Relaxed structures: InAlPAs

In InAlPAs, every In atom was replaced by Sb, Tl or Bi. Each began in the structure of InAlPAs, and the atoms and the lattice relaxed within its symmetry.

InAlPAs (Pmm2), relaxed in r2SCAN (VASP):
{"group": "Pmm2", "cell": {"a": 4.08, "b": 4.094, "c": 11.599}, "sites": [["Al", "1b", 0, 0.5, 0.8757], ["Al", "1c", 0.5, 0, 0.1159], ["As", "1a", 0, 0, 0.9955], ["As", "1d", 0.5, 0.5, 0.2339], ["In", "1b", 0, 0.5, 0.3743], ["In", "1c", 0.5, 0, 0.6345], ["P", "1a", 0, 0, 0.5041], ["P", "1d", 0.5, 0.5, 0.7661]]}

InAlPAs (Pmm2), relaxed in PBEsol (VASP):
{"group": "Pmm2", "cell": {"a": 4.076, "b": 4.089, "c": 11.564}, "sites": [["Al", "1b", 0, 0.5, 0.8749], ["Al", "1c", 0.5, 0, 0.1162], ["As", "1a", 0, 0, 0.9952], ["As", "1d", 0.5, 0.5, 0.2349], ["In", "1b", 0, 0.5, 0.3751], ["In", "1c", 0.5, 0, 0.6342], ["P", "1a", 0, 0, 0.5044], ["P", "1d", 0.5, 0.5, 0.7651]]}

SbAlPAs (Pmm2), unstable to distortion according to a learned potential, relaxed in r2SCAN (VASP):
{"group": "Pmm2", "cell": {"a": 3.939, "b": 3.959, "c": 13.151}, "sites": [["Al", "1b", 0, 0.5, 0.8864], ["Al", "1c", 0.5, 0, 0.1053], ["As", "1a", 0, 0, 0.9957], ["As", "1d", 0.5, 0.5, 0.2136], ["P", "1a", 0, 0, 0.5033], ["P", "1d", 0.5, 0.5, 0.7865], ["Sb", "1b", 0, 0.5, 0.3595], ["Sb", "1c", 0.5, 0, 0.6496]]}

SbAlPAs (Pmm2), unstable to distortion according to a learned potential, relaxed in PBEsol (VASP):
{"group": "Pmm2", "cell": {"a": 3.916, "b": 3.938, "c": 13.144}, "sites": [["Al", "1b", 0, 0.5, 0.8854], ["Al", "1c", 0.5, 0, 0.1059], ["As", "1a", 0, 0, 0.9954], ["As", "1d", 0.5, 0.5, 0.2156], ["P", "1a", 0, 0, 0.5039], ["P", "1d", 0.5, 0.5, 0.7845], ["Sb", "1b", 0, 0.5, 0.3612], ["Sb", "1c", 0.5, 0, 0.6481]]}

TlAlPAs (Pmm2), relaxed in r2SCAN (VASP):
{"group": "Pmm2", "cell": {"a": 4.116, "b": 4.135, "c": 11.759}, "sites": [["Al", "1b", 0, 0.5, 0.8783], ["Al", "1c", 0.5, 0, 0.1131], ["As", "1a", 0, 0, 0.9952], ["As", "1d", 0.5, 0.5, 0.2274], ["P", "1a", 0, 0, 0.5042], ["P", "1d", 0.5, 0.5, 0.7724], ["Tl", "1b", 0, 0.5, 0.3717], ["Tl", "1c", 0.5, 0, 0.6376]]}

TlAlPAs (Pmm2), relaxed in PBEsol (VASP):
{"group": "Pmm2", "cell": {"a": 4.112, "b": 4.132, "c": 11.713}, "sites": [["Al", "1b", 0, 0.5, 0.8775], ["Al", "1c", 0.5, 0, 0.1133], ["As", "1a", 0, 0, 0.9949], ["As", "1d", 0.5, 0.5, 0.2286], ["P", "1a", 0, 0, 0.5044], ["P", "1d", 0.5, 0.5, 0.7713], ["Tl", "1b", 0, 0.5, 0.3726], ["Tl", "1c", 0.5, 0, 0.6373]]}

BiAlPAs (Pmm2), unstable to distortion according to a learned potential, relaxed in r2SCAN (VASP):
{"group": "Pmm2", "cell": {"a": 4.041, "b": 4.081, "c": 13.145}, "sites": [["Al", "1b", 0, 0.5, 0.8892], ["Al", "1c", 0.5, 0, 0.1029], ["As", "1a", 0, 0, 0.9957], ["As", "1d", 0.5, 0.5, 0.2068], ["Bi", "1b", 0, 0.5, 0.3569], ["Bi", "1c", 0.5, 0, 0.6517], ["P", "1a", 0, 0, 0.5034], ["P", "1d", 0.5, 0.5, 0.7933]]}

BiAlPAs (Pmm2), unstable to distortion according to a learned potential, relaxed in PBEsol (VASP):
{"group": "Pmm2", "cell": {"a": 4.023, "b": 4.062, "c": 13.111}, "sites": [["Al", "1b", 0, 0.5, 0.8883], ["Al", "1c", 0.5, 0, 0.1034], ["As", "1a", 0, 0, 0.9955], ["As", "1d", 0.5, 0.5, 0.2085], ["Bi", "1b", 0, 0.5, 0.3584], ["Bi", "1c", 0.5, 0, 0.6507], ["P", "1a", 0, 0, 0.5036], ["P", "1d", 0.5, 0.5, 0.7915]]}

TlAlPAs (Pmm2), held on the lattice of InAlPAs, relaxed in r2SCAN (VASP):
{"group": "Pmm2", "cell": {"a": 4.081, "b": 4.095, "c": 11.587}, "sites": [["Al", "1b", 0, 0.5, 0.8782], ["Al", "1c", 0.5, 0, 0.113], ["As", "1a", 0, 0, 0.9952], ["As", "1d", 0.5, 0.5, 0.2274], ["P", "1a", 0, 0, 0.5043], ["P", "1d", 0.5, 0.5, 0.7725], ["Tl", "1b", 0, 0.5, 0.3717], ["Tl", "1c", 0.5, 0, 0.6376]]}

TlAlPAs (Pmm2), held on the lattice of InAlPAs, relaxed in PBEsol (VASP):
{"group": "Pmm2", "cell": {"a": 4.079, "b": 4.091, "c": 11.547}, "sites": [["Al", "1b", 0, 0.5, 0.8774], ["Al", "1c", 0.5, 0, 0.1132], ["As", "1a", 0, 0, 0.9949], ["As", "1d", 0.5, 0.5, 0.2286], ["P", "1a", 0, 0, 0.5045], ["P", "1d", 0.5, 0.5, 0.7715], ["Tl", "1b", 0, 0.5, 0.3725], ["Tl", "1c", 0.5, 0, 0.6373]]}
